Relaxed structures: In2B3As5

In In2B3As5 at 0.5 GPa, every In atom was replaced by Sc or Sb. Each began in the structure of In2B3As5, and the atoms and the lattice relaxed at 0.5 GPa within its symmetry.

In2B3As5 (Fmm2), at 0.5 GPa, relaxed in LDA (SIESTA):
{"group": "Fmm2", "cell": {"a": 5.738, "b": 18.682, "c": 6.866}, "sites": [["As", "4a", 0, 0, 0.1553], ["As", "8c", 0, 0.0862, 0.695], ["As", "8c", 0, 0.246, 0.0367], ["B", "4a", 0, 0, 0.8729], ["B", "8c", 0, 0.1866, 0.7874], ["In", "8c", 0, 0.1335, 0.3001]]}

Sc2B3As5 (Fmm2), at 0.5 GPa, relaxed in rev-vdW-DF2 (VASP):
{"group": "Fmm2", "cell": {"a": 4.823, "b": 15.245, "c": 8.61}, "sites": [["As", "4a", 0, 0, 0.0811], ["As", "8c", 0, 0.1016, 0.6925], ["As", "8c", 0, 0.2185, 0.0323], ["B", "4a", 0, 0, 0.8529], ["B", "8c", 0, 0.2246, 0.7833], ["Sc", "8c", 0, 0.1216, 0.3582]]}

Sc2B3As5 (Fmm2), at 0.5 GPa, relaxed in LDA (SIESTA):
{"group": "Fmm2", "cell": {"a": 4.734, "b": 15.037, "c": 8.545}, "sites": [["As", "4a", 0, 0, 0.0833], ["As", "8c", 0, 0.102, 0.6931], ["As", "8c", 0, 0.2177, 0.03], ["B", "4a", 0, 0, 0.854], ["B", "8c", 0, 0.2273, 0.7795], ["Sc", "8c", 0, 0.1196, 0.3619]]}

Sb2B3As5 (Fmm2), at 0.5 GPa, relaxed in rev-vdW-DF2 (VASP) (doubtful):
{"group": "Fmm2", "cell": {"a": 5.6, "b": 19.412, "c": 7.076}, "sites": [["As", "4a", 0, 0, 0.1492], ["As", "8c", 0, 0.0847, 0.6964], ["As", "8c", 0, 0.2459, 0.0408], ["B", "4a", 0, 0, 0.8709], ["B", "8c", 0, 0.1815, 0.8001], ["Sb", "8c", 0, 0.1377, 0.2859]]}

Sb2B3As5 (Fmm2), at 0.5 GPa, relaxed in LDA (SIESTA):
{"group": "Fmm2", "cell": {"a": 5.538, "b": 19.279, "c": 7.005}, "sites": [["As", "4a", 0, 0, 0.1521], ["As", "8c", 0, 0.0847, 0.6955], ["As", "8c", 0, 0.2457, 0.042], ["B", "4a", 0, 0, 0.8708], ["B", "8c", 0, 0.1824, 0.7962], ["Sb", "8c", 0, 0.1377, 0.2881]]}
